Relaxed structures: MgZn5S4Te2

Biaxial strain was applied to MgZn5S4Te2 in the (0001) plane. Positive strain is tensile. Indices refer to the conventional cell of the ordered crystal (P3m1). The atoms and the rest of the lattice relaxed, so that the only stress is the imposed one.

MgZn5S4Te2 (P3m1), +1.5% biaxial strain in the (0001) plane, relaxed in PBEsol (VASP):
{"group": "P3m1", "cell": {"a": 4.029, "c": 19.687}, "sites": [["Mg", "1a", 0, 0, 0.3354], ["S", "1a", 0, 0, 0.7997], ["S", "1b", "1/3", "2/3", 0.9511], ["S", "1c", "2/3", "1/3", 0.1032], ["S", "1c", "2/3", "1/3", 0.6485], ["Te", "1a", 0, 0, 0.4763], ["Te", "1b", "1/3", "2/3", 0.2689], ["Zn", "1a", 0, 0, 0.6816], ["Zn", "1b", "1/3", "2/3", 0.1362], ["Zn", "1b", "1/3", "2/3", 0.833], ["Zn", "1c", "2/3", "1/3", 0.5312], ["Zn", "1c", "2/3", "1/3", 0.985]]}

MgZn5S4Te2 (P3m1), +3% biaxial strain in the (0001) plane, relaxed in PBEsol (VASP):
{"group": "P3m1", "cell": {"a": 4.089, "c": 19.515}, "sites": [["Mg", "1a", 0, 0, 0.3347], ["S", "1a", 0, 0, 0.8002], ["S", "1b", "1/3", "2/3", 0.9516], ["S", "1c", "2/3", "1/3", 0.1038], ["S", "1c", "2/3", "1/3", 0.6489], ["Te", "1a", 0, 0, 0.4769], ["Te", "1b", "1/3", "2/3", 0.2698], ["Zn", "1a", 0, 0, 0.6811], ["Zn", "1b", "1/3", "2/3", 0.1358], ["Zn", "1b", "1/3", "2/3", 0.8325], ["Zn", "1c", "2/3", "1/3", 0.5303], ["Zn", "1c", "2/3", "1/3", 0.9846]]}

MgZn5S4Te2 (P3m1), +4.5% biaxial strain in the (0001) plane, relaxed in PBEsol (VASP):
{"group": "P3m1", "cell": {"a": 4.149, "c": 19.345}, "sites": [["Mg", "1a", 0, 0, 0.3339], ["S", "1a", 0, 0, 0.8006], ["S", "1b", "1/3", "2/3", 0.9522], ["S", "1c", "2/3", "1/3", 0.1044], ["S", "1c", "2/3", "1/3", 0.6491], ["Te", "1a", 0, 0, 0.4774], ["Te", "1b", "1/3", "2/3", 0.2707], ["Zn", "1a", 0, 0, 0.6806], ["Zn", "1b", "1/3", "2/3", 0.1354], ["Zn", "1b", "1/3", "2/3", 0.8321], ["Zn", "1c", "2/3", "1/3", 0.5293], ["Zn", "1c", "2/3", "1/3", 0.9843]]}

MgZn5S4Te2 (P3m1), +4.5% biaxial strain in the (0001) plane, other dimensions held, relaxed in PBEsol (VASP):
{"group": "P3m1", "cell": {"a": 4.149, "c": 19.862}, "sites": [["Mg", "1a", 0, 0, 0.3344], ["S", "1a", 0, 0, 0.7995], ["S", "1b", "1/3", "2/3", 0.9513], ["S", "1c", "2/3", "1/3", 0.1036], ["S", "1c", "2/3", "1/3", 0.6478], ["Te", "1a", 0, 0, 0.477], ["Te", "1b", "1/3", "2/3", 0.2702], ["Zn", "1a", 0, 0, 0.6813], ["Zn", "1b", "1/3", "2/3", 0.1366], ["Zn", "1b", "1/3", "2/3", 0.8331], ["Zn", "1c", "2/3", "1/3", 0.5299], ["Zn", "1c", "2/3", "1/3", 0.9854]]}
